Monoclinic Pd2HgFeO4 from first principles

This crystal was derived from Pd2HgCoO4 (C2/m; itself made from PtCoO2 by substitution) by replacing Co by Fe.

How was it computed?
LDA: plane-wave DFT (VASP), gave the structure

Computing times, on virtual CPUs of a shared server
Method | k-points | One run
LDA (VASP) | 13×6×13 | 3 min on 16 CPUs
One run is the wall time to compute the 8-atom cell from scratch, at fixed geometry with those k-points, plus any analysis of its bands, orbitals and charges, which differs between methods.

The density of states is a broadened average over interpolated bands, and can be 20% or more from the value at the Fermi level itself. LDA often misses the gap of magnetic compounds like this one. The spins were started parallel, and another order may lie lower.

Where are the atoms?
The crystal is monoclinic (C2/m). Its primitive cell in JSON:
{"lattice_angstrom": [[0.0, 2.7729, 0.0], [-0.5637, 0.0, 6.0076], [5.9621, -1.3865, 0.1031]], "species": ["O", "O", "O", "O", "Fe", "Pd", "Pd", "Hg"], "fractional": [[0.0815, 0.1524, 0.163], [0.9185, 0.8476, 0.837], [0.5932, 0.7718, 0.1863], [0.4068, 0.2282, 0.8137], [0.5, 0.0, 0.0], [0.7545, 0.8127, 0.509], [0.2455, 0.1873, 0.491], [0.0, 0.5, 0.0]]}

What does the calculation predict?
Property | LDA
Formation energy (eV/atom) | −0.796
Spin moment per atom (μB) | 0.20
Volume per atom (Å³) | 12.44
Density of states at E_F (states/eV per atom) | 0.63

It has no band gap in LDA, and the states at the Fermi level are mainly Fe d, Pd d and O p. The machine-learned potential MACE-MPA-0 has no result, as it relaxes the crystal to another structure.